Relaxed structures: NiO

In NiO, one O atom in 16 was replaced by F or Cl. All runs used one cell of 32 atoms, in which the atoms and the lattice relaxed.

NiO (Fm-3m), relaxed in PBEsol (VASP) (doubtful):
{"group": "Fm-3m", "cell": {"a": 4.094}, "sites": [["Ni", "4a", 0, 0, 0], ["O", "4b", 0, 0, 0.5]]}

F substituting for O in NiO (Fm-3m), 1 in 16, spin-polarized, relaxed in PBEsol (VASP) (doubtful):
{"group": "Im-3m", "cell": {"a": 8.273}, "sites": [["F", "2a", 0, 0, 0], ["Ni", "8c", 0.25, 0.25, 0.25], ["Ni", "12d", 0, 0.25, 0.5], ["Ni", "12e", 0, 0, 0.2599], ["O", "6b", 0, 0, 0.5], ["O", "24h", 0, 0.2481, 0.2481]]}
